Relaxed structures: Ca3Mg2Ga4

One point defect at a time was put into Ca3Mg2Ga4: Ca vacancy (11-fold site); Ga vacancy (3-fold site); H interstitial. The perfect cell has 27 atoms. Its lattice was held, and the atoms relaxed.

Ca3Mg2Ga4 (C2/m), relaxed in r2SCAN:
{"group": "C2/m", "cell": {"a": 11.584, "b": 4.468, "c": 8.872, "beta": 109.75}, "sites": [["Ca", "2a", 0, 0, 0], ["Ca", "4i", 0.1249, 0.5, 0.6946], ["Ga", "4i", 0.0741, 0, 0.4179], ["Ga", "4i", 0.231, 0.5, 0.0631], ["Mg", "4i", 0.1761, 0.5, 0.3438]]}

A neutral Ca vacancy (11-fold site) in Ca3Mg2Ga4 (C2/m), 27-atom cell, relaxed in PBEsol:
26
Lattice="3.1427 0 -8.2207 -5.6817 -6.7461 0.0353 -5.6817 6.7461 0.0353" pbc="T T T"
Ca -8.139 0 -8.076
Ga -0.018 0 -7.755
Ga -5.644 -2.257 -7.493
Ga -5.644 2.257 -7.493
Ca -4.797 -4.542 -5.662
Ca -4.797 4.542 -5.662
Ga -4.037 -1.476 -5.455
Mg -1.65 0 -5.547
Ga -4.037 1.476 -5.455
Mg -7.04 -2.045 -5.16
Mg -7.04 2.045 -5.16
Ga -8.707 0 -4.521
Ga 0.285 0 -3.392
Ga -5.04 -2.317 -3.18
Ga -5.04 2.317 -3.18
Mg -0.966 -2.335 -2.928
Mg -0.966 2.335 -2.928
Mg -6.421 0 -2.661
Ca -3.193 0 -2.667
Ca -3.284 -4.685 -2.295
Ca -3.284 4.685 -2.295
Ga -2.397 -2.222 -0.588
Ga -2.397 2.222 -0.588
Ga -7.845 0 -0.066
Ca -5.571 -2.297 -0.015
Ca -5.571 2.297 -0.015

A neutral Ca vacancy (11-fold site) in Ca3Mg2Ga4 (C2/m), 27-atom cell, relaxed in r2SCAN:
26
Lattice="3.0751 0 -8.322 -5.7919 -6.7027 -0.0531 -5.7919 6.7027 -0.0531" pbc="T T T"
Ca -8.414 0 -8.337
Ga -0.159 0 -7.856
Ga -5.812 -2.245 -7.736
Ga -5.812 2.245 -7.736
Ca -4.967 -4.519 -5.823
Ca -4.967 4.519 -5.823
Ga -4.247 -1.447 -5.624
Mg -1.793 0 -5.617
Ga -4.247 1.447 -5.624
Mg -7.244 -2.036 -5.414
Mg -7.244 2.036 -5.414
Ga -8.903 0 -4.713
Ga 0.356 0 -3.459
Ga -5.341 -2.306 -3.403
Ga -5.341 2.306 -3.403
Mg -0.952 -2.229 -2.874
Mg -6.682 0 -2.873
Mg -0.952 2.229 -2.874
Ca -3.439 0 -2.705
Ca -3.35 -4.524 -2.425
Ca -3.35 4.524 -2.425
Ga -2.382 -2.179 -0.558
Ga -2.382 2.179 -0.558
Ga -8.074 0 -0.317
Ca -5.661 -2.253 -0.129
Ca -5.661 2.253 -0.129

A neutral Ga vacancy (3-fold site) in Ca3Mg2Ga4 (C2/m), 27-atom cell, relaxed in PBEsol:
26
Lattice="3.1427 0 -8.2207 -5.6817 -6.7461 0.0353 -5.6817 6.7461 0.0353" pbc="T T T"
Ca -8.221 0 -8.144
Ga -5.742 -2.291 -7.618
Ga -0.149 0 -7.589
Ga -5.742 2.291 -7.618
Ca -4.948 0 -5.772
Ca -4.937 -4.574 -5.581
Ca -4.937 4.574 -5.581
Mg -7.332 -2.258 -5.377
Mg -7.332 2.258 -5.377
Mg -1.667 0 -5.292
Ga -3.112 -2.249 -4.84
Ga -3.112 2.249 -4.84
Ga -5.386 -2.291 -3.352
Ga -5.386 2.291 -3.352
Ga 1.154 0 -3.251
Mg -6.913 0 -3.102
Mg -0.772 -1.963 -2.753
Mg -0.772 1.963 -2.753
Ca -3.123 -4.191 -2.459
Ca -3.531 0 -2.452
Ca -3.123 4.191 -2.459
Ga -8.311 0 -0.7
Ga -2.364 -2.142 -0.438
Ga -2.364 2.142 -0.438
Ca -5.692 -2.265 0.02
Ca -5.692 2.265 0.02

A neutral H interstitial in Ca3Mg2Ga4 (C2/m), 27-atom cell, relaxed in PBEsol:
28
Lattice="3.1427 0 -8.2207 -5.6817 -6.7461 0.0353 -5.6817 6.7461 0.0353" pbc="T T T"
Ca -2.548 -2.195 -8.138
Ca -2.548 2.195 -8.138
Ga -5.837 -2.258 -7.64
H -3.431 0 -7.634
Ga 0.106 0 -7.581
Ga -5.837 2.258 -7.64
Ca -4.835 0 -5.715
Ca -5.055 -4.412 -5.615
Ca -5.055 4.412 -5.615
Mg -1.603 0 -5.405
Mg -7.348 -2.144 -5.347
Mg -7.348 2.144 -5.347
Ga -8.929 0 -4.865
Ga -2.95 -2.281 -4.794
Ga -2.95 2.281 -4.794
Ga -5.099 -2.22 -3.316
Ga 0.426 0 -3.318
Ga -5.099 2.22 -3.316
Mg -6.554 0 -2.881
Mg -6.529 -4.435 -2.685
Mg -6.529 4.435 -2.685
Ca -3.227 -4.522 -2.497
Ca -3.133 0 -2.497
Ca -3.227 4.522 -2.497
Ga -2.493 -2.273 -0.521
Ga -8.014 0 -0.511
Ga -2.493 2.273 -0.521
Ca -11.285 0 0.064

A neutral H interstitial in Ca3Mg2Ga4 (C2/m), 27-atom cell, relaxed in r2SCAN:
28
Lattice="3.0751 0 -8.322 -5.7919 -6.7027 -0.0531 -5.7919 6.7027 -0.0531" pbc="T T T"
Ca -8.452 0 -8.396
Ca -2.722 -2.194 -8.328
Ca -2.722 2.194 -8.328
Ga -6.088 -2.27 -7.882
H -3.676 0 -7.906
Ga -6.088 2.27 -7.882
Ga -0.121 0 -7.79
Ca -4.996 0 -5.91
Ca -5.114 -4.436 -5.825
Ca -5.114 4.436 -5.825
Mg -7.514 -2.187 -5.526
Mg -1.68 0 -5.464
Mg -7.514 2.187 -5.526
Ga -9.011 0 -4.964
Ga -3.09 -2.249 -4.87
Ga -3.09 2.249 -4.87
Ga -5.322 -2.217 -3.54
Ga -5.322 2.217 -3.54
Ga 0.43 0 -3.431
Mg -6.771 0 -3.037
Mg -0.946 -2.258 -2.835
Mg -0.946 2.258 -2.835
Ca -3.38 -4.467 -2.56
Ca -3.356 0 -2.578
Ca -3.38 4.467 -2.56
Ga -8.184 0 -0.623
Ga -2.51 -2.242 -0.544
Ga -2.51 2.242 -0.544
